Hexagonal ZrHfAlC from first principles

ZrHfAlC was modelled from ZrTiGaC (P-6m2; itself made from Ti2AlC by substitution) by replacing Ga by Al, then replacing Ti by Hf.

The geometry is from PBEsol (420 eV cutoff) under symmetry constraints. Values from the machine-learned potential PET-OMAD-S follow a separate relaxation.

Computing times, on virtual CPUs of a shared Intel Xeon (Granite Rapids) server
Method | k-points | One run
PBEsol | 14×14×3 | 1.9 min on 1 CPU
PET-OMAD-S | n/a | under 1 s on 1 CPU
One run is the wall time to compute the 8-atom cell from scratch, at fixed geometry with those k-points, plus any analysis of its bands, orbitals and charges, which differs between methods.

The density of states is a broadened average over interpolated bands, and can be 20% or more from the value at the Fermi level itself. The formation energy's elemental references include diamond-cubic C.

The crystal is hexagonal (P-6m2). Its primitive cell in POSCAR format:
ZrHfAlC
1.0
3.2661 0 0
-1.6331 2.8286 0
0 0 14.4131
C Hf Al Zr
2 2 2 2
Direct
0 0 0.7464
0 0 0.2536
0.6667 0.3333 0.3379
0.6667 0.3333 0.6621
0.3333 0.6667 0.5
0.6667 0.3333 0
0.3333 0.6667 0.8351
0.3333 0.6667 0.1649

Property | PBEsol | PET-OMAD-S
Formation energy (eV/atom) | −0.725 | −0.723
Volume per atom (Å³) | 16.64 | 16.59
Bulk modulus (GPa) | 138 | 121
Density of states at E_F (states/eV per atom) | 0.30 | n/a
Shear modulus (GPa) | 104 | 85
Highest phonon at Γ (cm⁻¹) | 600 | 591

It has no band gap in PBEsol, and the states at the Fermi level are mainly Zr d and Hf d.

At 0 K, PBEsol finds no imaginary vibration at the zone centre.